Relaxed structures: GeSi3

In GeSi3, every Ge atom was replaced by C or Sn. Each began in the structure of GeSi3, and the atoms and the lattice relaxed within its symmetry.

GeSi3 (Cmcm), relaxed in WC (GPAW):
{"group": "Cmcm", "cell": {"a": 7.771, "b": 10.987, "c": 3.886}, "sites": [["Ge", "4c", 0, 0.1876, 0.25], ["Si", "4c", 0, 0.3155, 0.75], ["Si", "8g", 0.2469, 0.439, 0.75]]}

GeSi3 (Cmcm), relaxed in MS2 (VASP):
{"group": "Cmcm", "cell": {"a": 7.764, "b": 10.979, "c": 3.882}, "sites": [["Ge", "4c", 0, 0.1875, 0.25], ["Si", "4c", 0, 0.3156, 0.75], ["Si", "8g", 0.2465, 0.4391, 0.75]]}

GeSi3 (Cmcm), relaxed in SCAN+rVV10 (VASP):
{"group": "Cmcm", "cell": {"a": 7.733, "b": 10.937, "c": 3.867}, "sites": [["Ge", "4c", 0, 0.1873, 0.25], ["Si", "4c", 0, 0.3149, 0.75], ["Si", "8g", 0.2466, 0.4388, 0.75]]}

CSi3 (Cmcm), relaxed in MS2 (VASP):
{"group": "Cmcm", "cell": {"a": 7.029, "b": 9.89, "c": 3.406}, "sites": [["C", "4c", 0, 0.1887, 0.25], ["Si", "4c", 0, 0.2926, 0.75], ["Si", "8g", 0.2213, 0.0765, 0.25]]}

CSi3 (Cmcm), relaxed in SCAN+rVV10 (VASP):
{"group": "Cmcm", "cell": {"a": 7.039, "b": 9.891, "c": 3.39}, "sites": [["C", "4c", 0, 0.1883, 0.25], ["Si", "4c", 0, 0.2922, 0.75], ["Si", "8g", 0.222, 0.0771, 0.25]]}

SnSi3 (Cmcm), relaxed in WC (GPAW):
{"group": "Cmcm", "cell": {"a": 8.078, "b": 11.436, "c": 4.027}, "sites": [["Si", "4c", 0, 0.3256, 0.75], ["Si", "8g", 0.238, 0.4433, 0.75], ["Sn", "4c", 0, 0.188, 0.25]]}

SnSi3 (Cmcm), relaxed in MS2 (VASP):
{"group": "Cmcm", "cell": {"a": 8.091, "b": 11.471, "c": 4.025}, "sites": [["Si", "4c", 0, 0.326, 0.75], ["Si", "8g", 0.2369, 0.4434, 0.75], ["Sn", "4c", 0, 0.1877, 0.25]]}

SnSi3 (Cmcm), relaxed in SCAN+rVV10 (VASP):
{"group": "Cmcm", "cell": {"a": 8.068, "b": 11.426, "c": 4.019}, "sites": [["Si", "4c", 0, 0.3247, 0.75], ["Si", "8g", 0.2364, 0.4431, 0.75], ["Sn", "4c", 0, 0.187, 0.25]]}

SnSi3 (Cmcm), held on the lattice of GeSi3, relaxed in MS2 (VASP):
{"group": "Cmcm", "cell": {"a": 7.765, "b": 10.971, "c": 3.884}, "sites": [["Si", "4c", 0, 0.3268, 0.75], ["Si", "8g", 0.2386, 0.4442, 0.75], ["Sn", "4c", 0, 0.188, 0.25]]}

SnSi3 (Cmcm), held on the lattice of GeSi3, relaxed in SCAN+rVV10 (VASP):
{"group": "Cmcm", "cell": {"a": 7.734, "b": 10.927, "c": 3.87}, "sites": [["Si", "4c", 0, 0.3236, 0.75], ["Si", "8g", 0.2365, 0.4439, 0.75], ["Sn", "4c", 0, 0.1856, 0.25]]}
